Relaxed structures: HfMoN2

Biaxial strain was applied to HfMoN2 in the (0001) plane. Positive strain is tensile. The atoms and the rest of the lattice relaxed, so that the only stress is the imposed one.

HfMoN2 (P-6m2), -2% biaxial strain in the (0001) plane, relaxed in PBEsol:
{"group": "P-6m2", "cell": {"a": 2.916, "c": 5.625}, "sites": [["Hf", "1c", "1/3", "2/3", 0], ["Mo", "1b", 0, 0, 0.5], ["N", "2i", "2/3", "1/3", 0.2678]]}

HfMoN2 (P-6m2), -1% biaxial strain in the (0001) plane, relaxed in PBEsol:
{"group": "P-6m2", "cell": {"a": 2.946, "c": 5.565}, "sites": [["Hf", "1c", "1/3", "2/3", 0], ["Mo", "1b", 0, 0, 0.5], ["N", "2i", "2/3", "1/3", 0.2653]]}

HfMoN2 (P-6m2), +1% biaxial strain in the (0001) plane, relaxed in PBEsol:
{"group": "P-6m2", "cell": {"a": 3.005, "c": 5.468}, "sites": [["Hf", "1c", "1/3", "2/3", 0], ["Mo", "1b", 0, 0, 0.5], ["N", "2i", "2/3", "1/3", 0.2624]]}

HfMoN2 (P-6m2), +2% biaxial strain in the (0001) plane, relaxed in PBEsol:
{"group": "P-6m2", "cell": {"a": 3.035, "c": 5.425}, "sites": [["Hf", "1c", "1/3", "2/3", 0], ["Mo", "1b", 0, 0, 0.5], ["N", "2i", "2/3", "1/3", 0.2612]]}

HfMoN2 (P-6m2), +2% biaxial strain in the (0001) plane, other dimensions held, relaxed in PBEsol:
{"group": "P-6m2", "cell": {"a": 3.035, "c": 5.514}, "sites": [["Hf", "1c", "1/3", "2/3", 0], ["Mo", "1b", 0, 0, 0.5], ["N", "2i", "2/3", "1/3", 0.2625]]}
